Relaxed structures: Ca3Au2AgIn3

One point defect at a time was put into Ca3Au2AgIn3: Au-on-In antisite; Au vacancy. The perfect cell has 27 atoms. Its lattice was held, and the atoms relaxed.

Ca3Au2AgIn3 (P31m), relaxed in r2SCAN:
{"group": "P31m", "cell": {"a": 7.973, "c": 3.875}, "sites": [["Ag", "1a", 0, 0, 0.9999], ["Au", "2b", "1/3", "2/3", 0.5], ["Ca", "3c", 0, 0.5959, 0.0001], ["In", "3c", 0, 0.2666, 0.5]]}

Ca3Au2AgIn3 (P31m), relaxed in PBEsol:
{"group": "P31m", "cell": {"a": 7.895, "c": 3.838}, "sites": [["Ag", "1a", 0, 0, 0.0002], ["Au", "2b", "1/3", "2/3", 0.5], ["Ca", "3c", 0, 0.4043, 0.9999], ["In", "3c", 0, 0.7338, 0.5]]}

A neutral Au-on-In antisite in Ca3Au2AgIn3 (P31m), 27-atom cell, relaxed in r2SCAN (doubtful: the result may have an error that comes from the set-up or the analysis):
27
Lattice="7.9725 0 3.8746 -3.9863 6.9044 3.8746 -3.9863 -6.9044 3.8746" pbc="T T T"
Ag 0.014 -0.024 0.139
Au -1.132 1.961 1.934
In -1.066 -1.914 1.98
In 2.191 -0.034 1.98
Ag -0.012 0.02 3.772
Ca -3.19 0.081 3.817
Ca 1.524 2.803 3.817
Ca -2.339 4.052 3.84
Ca -2.465 -4.158 3.936
Ca 1.63 -2.823 3.877
Ca 4.834 0.055 3.936
In -1.029 -1.832 5.749
In 2.101 -0.025 5.749
In 2.957 -5.122 5.82
Au 0 -4.61 5.818
Au 3.992 -2.305 5.818
Au -3.967 -2.184 5.78
In -5.902 0.007 5.838
In -1.043 1.806 5.805
Au -3.997 2.282 5.831
Au 3.875 2.344 5.78
Au 0.022 4.602 5.831
In 2.945 5.115 5.838
Ca -3.199 0.003 7.75
Ag 0.019 -0.033 7.714
Ca 1.597 2.772 7.75
Ca 1.64 -2.84 7.776

A neutral Au-on-In antisite in Ca3Au2AgIn3 (P31m), 27-atom cell, relaxed in PBEsol (doubtful: the result may have an error that comes from the set-up or the analysis):
27
Lattice="7.8947 0 3.8377 -3.9473 6.837 3.8377 -3.9473 -6.837 3.8377" pbc="T T T"
Ag 0.01 -0.018 0.12
Au -1.112 1.925 1.916
In -1.053 -1.885 1.956
In 2.159 -0.031 1.956
Ag -0.013 0.022 3.748
Ca 1.61 -2.788 3.839
Ca -3.156 0.08 3.78
Ca 1.509 2.773 3.78
Ca -2.316 4.012 3.805
Ca -2.442 -4.116 3.899
Ca 4.786 0.057 3.899
Au -3.934 -2.177 5.723
In -1.023 -1.812 5.699
In 2.081 -0.02 5.699
Au 3.853 2.318 5.723
In 2.925 -5.065 5.759
Au 0.001 -4.564 5.759
Au 3.952 -2.283 5.759
In -5.838 0.006 5.782
In -1.034 1.792 5.756
Au -3.959 2.259 5.781
Au 0.023 4.558 5.781
In 2.914 5.059 5.782
Ag 0.018 -0.031 7.647
Ca 1.624 -2.813 7.7
Ca -3.17 -0.002 7.676
Ca 1.587 2.745 7.676

A neutral Au vacancy in Ca3Au2AgIn3 (P31m), 27-atom cell, relaxed in r2SCAN:
{"group": "R3", "cell": {"a": 13.809, "c": 11.624}, "sites": [["Ag", "9b", 0.0021, 0.335, 0.3333], ["Au", "3a", 0, 0, 0.5004], ["Au", "3a", 0, 0, 0.8324], ["Au", "9b", 0.0007, 0.6667, 0.8334], ["Ca", "9b", 0.062, 0.8661, 0.0018], ["Ca", "9b", 0.0632, 0.8639, 0.666], ["Ca", "9b", 0.0632, 0.8656, 0.3323], ["In", "9b", 0.1733, 0.419, 0.8346], ["In", "9b", 0.1771, 0.4237, 0.5004], ["In", "9b", 0.1779, 0.4215, 0.1649]]}

A neutral Au vacancy in Ca3Au2AgIn3 (P31m), 27-atom cell, relaxed in PBEsol:
{"group": "R3", "cell": {"a": 13.674, "c": 11.513}, "sites": [["Ag", "9b", 0.0015, 0.3346, 0.6667], ["Au", "3a", 0, 0, 0.1641], ["Au", "3a", 0, 0, 0.8354], ["Au", "9b", 0, 0.6674, 0.5], ["Ca", "9b", 0.062, 0.8662, 0.3349], ["Ca", "9b", 0.063, 0.8658, 0.666], ["Ca", "9b", 0.0635, 0.8635, 0.9992], ["In", "9b", 0.1737, 0.4192, 0.1679], ["In", "9b", 0.1772, 0.4234, 0.8333], ["In", "9b", 0.1775, 0.4213, 0.4988]]}
